Tetragonal Cs4TlICl4 from first principles

This crystal was modelled from Cs4TlCl5 (I4) by replacing 20% of the Cl by I in an ordered pattern.

r2SCAN: meta-GGA DFT (our DFT code), gave the structure
HSE06: hybrid DFT (VASP), at the r2SCAN geometry
PBEsol: plane-wave DFT (our DFT code), relaxed for itself

Computing times, on virtual CPUs of a shared AMD EPYC server
Method | k-points | One run
r2SCAN (our DFT code) | 4×4×4 | 63 s on 1 CPU
PBEsol (our DFT code) | 4×4×4 | 32 s on 1 CPU
r2SCAN+SOC (our DFT code) | 4×4×4 | 58 s on 2 CPUs
HSE06 (VASP) | 2×2×2 | not given
HISS+SOC (our DFT code) | 2×2×2 | 2.9 min on 2 CPUs
One run is the wall time to compute the 10-atom cell from scratch, at fixed geometry with those k-points, plus any analysis of its bands, orbitals and charges, which differs between methods.

Spin-orbit coupling is left out of the properties listed below, though the crystal holds I and Tl. The formation energy's elemental references include the I2 molecule.

The crystal is tetragonal (I4/m). Its primitive cell in POSCAR format:
Cs4TlICl4
1.0
-5.5919 -3.4884 5.5919
5.5919 -3.4884 -5.5919
5.5919 3.4884 5.5919
I Cl Cs Tl
1 4 4 1
Direct
0.9963 0.9963 0
0.598 0.783 0.3884
0.2096 0.598 0.815
0.3945 0.2096 0.6116
0.783 0.3945 0.185
0.1038 0.3126 0.4239
0.6799 0.1038 0.7912
0.8887 0.6799 0.5761
0.3126 0.8887 0.2088
0.4963 0.4963 0

Property | r2SCAN | HSE06 | PBEsol
Band gap (eV) | 3.98 | 4.39 | 3.45
Formation energy (eV/atom) | −1.948 | n/a | −1.740
Volume per atom (Å³) | 43.63 | n/a | 41.53
Bulk modulus (GPa) | n/a | n/a | 14
Harmonic-mean electron mass (m_e) | 0.432 | n/a | n/a
Harmonic-mean hole mass (m_e) | 0.61 | n/a | 0.54

In r2SCAN the valence edge is mainly I p and Tl s; the conduction edge is mainly Tl p.

At 0 K, r2SCAN finds a vibration that is very soft or unstable. Its r2SCAN energy of mixing from Cs4TlCl5 and Cs4TlI5 in the I4 structure is +12 meV/atom.